Crystal record: Ag5Pt5Sn2 (Pmmm)

This crystal was modelled from Pd5Sn (Cmmm) by making a 1 + 1 superlattice of Pd and Ag (100) planes, then rearranging the Ag and Pd atoms into a pattern of space group Pmmm, then replacing Pd by Pt.

VASP relaxed the cell in r2SCAN, with PBE PAW potentials (Ag, Sn_d, Pt), a 500 eV cutoff, Gaussian smearing of 0.1 eV. That geometry also served for the hybrid HSE06 (VASP). A copy was also relaxed with PBEsol (VASP) and the machine-learned potential SevenNet-0.

Computing times, on virtual CPUs of a shared Intel Xeon server
Method | k-points | One run
r2SCAN (VASP) | 8×8×3 | not given
r2SCAN (GPAW) | 8×8×3 | 6.1 min on 8 CPUs
PBEsol (VASP) | 8×8×3 | not given
MS-B86bl (VASP) | 8×8×3 | not given
rSCAN (VASP) | 8×8×3 | not given
HSE06 (VASP) | 8×8×4 | not given
SevenNet-0 | n/a | under 1 s on 1 CPU
One run is the wall time to compute the 12-atom cell from scratch, at fixed geometry with those k-points, plus any analysis of its bands, orbitals and charges, which differs between methods. HSE06 (VASP) takes its exact exchange from every second k-point along each axis.

HSE06 tends to make a metal's bands too wide and its moments too large, so a GGA is often nearer to measurement. The density of states is a broadened average over interpolated bands, and can be 20% or more from the value at the Fermi level itself.

data_Ag5Pt5Sn2
_symmetry_space_group_name_H-M 'Pmmm'
_symmetry_Int_Tables_number 47
_cell_length_a 4.138
_cell_length_b 4.145
_cell_length_c 11.934
_cell_angle_alpha 90
_cell_angle_beta 90
_cell_angle_gamma 90
loop_
_atom_site_label
_atom_site_fract_x
_atom_site_fract_y
_atom_site_fract_z
Ag1 0 0 0
Pt1 0.5 0 0.5
Pt2 0 0 0.3431
Ag2 0.5 0 0.1782
Ag3 0 0.5 0.1778
Pt3 0.5 0.5 0.3432
Sn1 0 0.5 0.5
Sn2 0.5 0.5 0

At 0 K, SevenNet-0 finds no imaginary vibration in a supercell of 48 atoms.

Method | Formation energy (eV/atom) | Volume per atom (Å³) | Bulk modulus (GPa) | Density of states within 0.4 eV of E_F (states/eV per atom)
r2SCAN | −0.110 | 17.06 | n/a | 0.44
HSE06 | n/a | n/a | n/a | 0.32
PBEsol | −0.127 | 16.58 | n/a | 0.45
SevenNet-0 | −0.117 | 17.57 | 120 | n/a

It has no band gap in r2SCAN, and the states at the Fermi level are mainly Pt d. It has none in HSE06 either.